Relaxed structures: In2Ga3As5

A uniaxial stress strained In2Ga3As5 along [110]. Positive strain is tensile. Indices refer to the conventional cell of the ordered crystal (I-4m2). On the cubic axes of the simpler crystal in which Ga and In aren't told apart, [110] is of the type <100>. The atoms and the rest of the lattice relaxed, so that the only stress is the imposed one.

In2Ga3As5 (I-4m2), +0.75% uniaxial strain along [110], relaxed in PBEsol:
{"group": "F222", "cell": {"a": 5.811, "b": 5.87, "c": 29.157}, "sites": [["As", "4c", 0.25, 0.25, 0.25], ["As", "8h", 0.25, 0.25, 0.0467], ["As", "8h", 0.25, 0.25, 0.6562], ["Ga", "4a", 0, 0, 0], ["Ga", "8g", 0, 0, 0.2029], ["In", "8g", 0, 0, 0.3985]]}

In2Ga3As5 (I-4m2), +1.5% uniaxial strain along [110], relaxed in PBEsol:
{"group": "F222", "cell": {"a": 5.797, "b": 5.913, "c": 29.086}, "sites": [["As", "4c", 0.25, 0.25, 0.25], ["As", "8h", 0.25, 0.25, 0.0467], ["As", "8h", 0.25, 0.25, 0.6562], ["Ga", "4a", 0, 0, 0], ["Ga", "8g", 0, 0, 0.2029], ["In", "8g", 0, 0, 0.3985]]}

In2Ga3As5 (I-4m2), +2.25% uniaxial strain along [110], relaxed in PBEsol:
{"group": "F222", "cell": {"a": 5.784, "b": 5.957, "c": 29.018}, "sites": [["As", "4c", 0.25, 0.25, 0.25], ["As", "8h", 0.25, 0.25, 0.0467], ["As", "8h", 0.25, 0.25, 0.6562], ["Ga", "4a", 0, 0, 0], ["Ga", "8g", 0, 0, 0.2029], ["In", "8g", 0, 0, 0.3985]]}

In2Ga3As5 (I-4m2), +2.25% uniaxial strain along [110], other dimensions held, relaxed in PBEsol:
{"group": "F222", "cell": {"a": 5.826, "b": 5.957, "c": 29.226}, "sites": [["As", "4c", 0.25, 0.25, 0.25], ["As", "8h", 0.25, 0.25, 0.0468], ["As", "8h", 0.25, 0.25, 0.6561], ["Ga", "4a", 0, 0, 0], ["Ga", "8g", 0, 0, 0.2028], ["In", "8g", 0, 0, 0.3985]]}
